Relaxed structures: TiSiO4

One point defect at a time was put into strained TiSiO4: Si vacancy; Ti-on-Si antisite; Si-on-Ti antisite. The perfect cell has 24 atoms. Its lattice was held, and the atoms relaxed.

TiSiO4 (Cmmm), under -2% of biaxial strain in the (001) plane (on the ordered crystal's own axes), relaxed in PBE (VASP):
{"group": "Cmmm", "cell": {"a": 6.17, "b": 6.233, "c": 2.84}, "sites": [["O", "4h", 0.2109, 0, 0.5], ["O", "4i", 0, 0.3159, 0], ["Si", "2c", 0, 0.5, 0.5], ["Ti", "2a", 0, 0, 0]]}

A neutral Si vacancy in TiSiO4 (Cmmm), under -2% of biaxial strain in the (001) plane (on the ordered crystal's own axes), 24-atom cell, spin-polarized, relaxed in PBE (VASP):
{"group": "C2/m", "cell": {"a": 12.959, "b": 6.17, "c": 6.233, "beta": 118.75}, "sites": [["O", "4g", 0, 0.2032, 0], ["O", "4h", 0, 0.2929, 0.5], ["O", "4i", 0.1161, 0, 0.8019], ["O", "4i", 0.1212, 0, 0.4402], ["O", "4i", 0.1516, 0.5, 0.3211], ["O", "4i", 0.1597, 0.5, 0.9323], ["O", "8j", 0.2453, 0.2872, 0.7553], ["Si", "2c", 0, 0, 0.5], ["Si", "4i", 0.2374, 0, 0.7508], ["Ti", "4i", 0.1151, 0, 0.1178], ["Ti", "4i", 0.1219, 0.5, 0.5717]]}

A neutral Ti-on-Si antisite in TiSiO4 (Cmmm), under -2% of biaxial strain in the (001) plane (on the ordered crystal's own axes), 24-atom cell, relaxed in PBE (VASP):
{"group": "Imm2", "cell": {"a": 6.17, "b": 11.361, "c": 6.233}, "sites": [["O", "4c", 0.1993, 0.5, 0.0051], ["O", "4c", 0.2083, 0, 0.0068], ["O", "4d", 0, 0.1374, 0.6858], ["O", "4d", 0, 0.1414, 0.307], ["O", "4d", 0, 0.3777, 0.688], ["O", "4d", 0, 0.3789, 0.3203], ["O", "8e", 0.2114, 0.2494, 0.0013], ["Si", "2b", 0, 0.5, 0.506], ["Si", "4d", 0, 0.2561, 0.5018], ["Ti", "2a", 0, 0, 0.4587], ["Ti", "4d", 0, 0.1258, 0.9815], ["Ti", "4d", 0, 0.3727, 0.0053]]}

A neutral Si-on-Ti antisite in TiSiO4 (Cmmm), under -2% of biaxial strain in the (001) plane (on the ordered crystal's own axes), 24-atom cell, relaxed in PBE (VASP):
{"group": "Immm", "cell": {"a": 6.17, "b": 6.233, "c": 11.361}, "sites": [["O", "4g", 0, 0.3083, 0], ["O", "4h", 0, 0.3153, 0.5], ["O", "8l", 0, 0.3176, 0.2539], ["O", "8m", 0.1977, 0, 0.1153], ["O", "8m", 0.2113, 0, 0.3738], ["Si", "2a", 0, 0, 0], ["Si", "4j", 0, 0.5, 0.1249], ["Si", "4j", 0, 0.5, 0.3778], ["Ti", "2c", 0, 0, 0.5], ["Ti", "4i", 0, 0, 0.2474]]}
